Relaxed structures: Mg3Zn2O5

Films of Mg3Zn2O5 with (001) faces were cut to different thicknesses. Each has the bulk's composition, and bare surfaces. Indices refer to the conventional cell of the ordered crystal (Immm). On the cubic axes of the simpler crystal in which Mg and Zn aren't told apart, (001) is of the type {110}. The in-plane lattice was held at the bulk's, and all atoms relaxed.

Mg3Zn2O5 (Immm), relaxed in PBE:
{"group": "Immm", "cell": {"a": 3.036, "b": 4.281, "c": 15.14}, "sites": [["Mg", "2a", 0, 0, 0], ["Mg", "4i", 0, 0, 0.4004], ["O", "2d", 0, 0.5, 0], ["O", "4j", 0, 0.5, 0.1976], ["O", "4j", 0, 0.5, 0.4025], ["Zn", "4i", 0, 0, 0.1996]]}

The (001) surface of Mg3Zn2O5 (Immm), 15.1 Å film, relaxed in PBE:
20
Lattice="4.281 0 0 0 3.036 0 0 0 26.6142" pbc="T T F"
O 0 1.518 6.591
Zn 2.141 1.518 6.604
Mg 0 0 7.938
O 2.141 0 8.024
O 0 1.518 9.535
Mg 2.141 1.518 9.549
Mg 0 0 11.015
O 2.141 0 10.993
O 0 1.518 12.517
Zn 2.141 1.518 12.552
Zn 0 0 14.062
O 2.141 0 14.097
O 0 1.518 15.621
Mg 2.141 1.518 15.599
Mg 0 0 17.066
O 2.141 0 17.079
O 0 1.518 18.59
Mg 2.141 1.518 18.676
Zn 0 0 20.01
O 2.141 0 20.023

The (001) surface of Mg3Zn2O5 (Immm), 22.7 Å film, relaxed in PBE:
30
Lattice="4.281 0 0 0 3.036 0 0 0 34.1842" pbc="T T F"
O 0 1.518 6.59
Zn 2.141 1.518 6.603
Mg 0 0 7.937
O 2.141 0 8.023
O 0 1.518 9.535
Mg 2.141 1.518 9.547
Mg 0 0 11.016
O 2.141 0 10.993
O 0 1.518 12.516
Zn 2.141 1.518 12.549
Zn 0 0 14.067
O 2.141 0 14.1
O 0 1.518 15.617
Mg 2.141 1.518 15.585
Mg 0 0 17.092
O 2.141 0 17.092
O 0 1.518 18.567
Mg 2.141 1.518 18.599
Zn 0 0 20.117
O 2.141 0 20.085
Zn 2.141 1.518 21.635
O 0 1.518 21.669
Mg 0 0 23.168
O 2.141 0 23.191
O 0 1.518 24.65
Mg 2.141 1.518 24.637
Mg 0 0 26.247
O 2.141 0 26.161
O 0 1.518 27.594
Zn 2.141 1.518 27.581
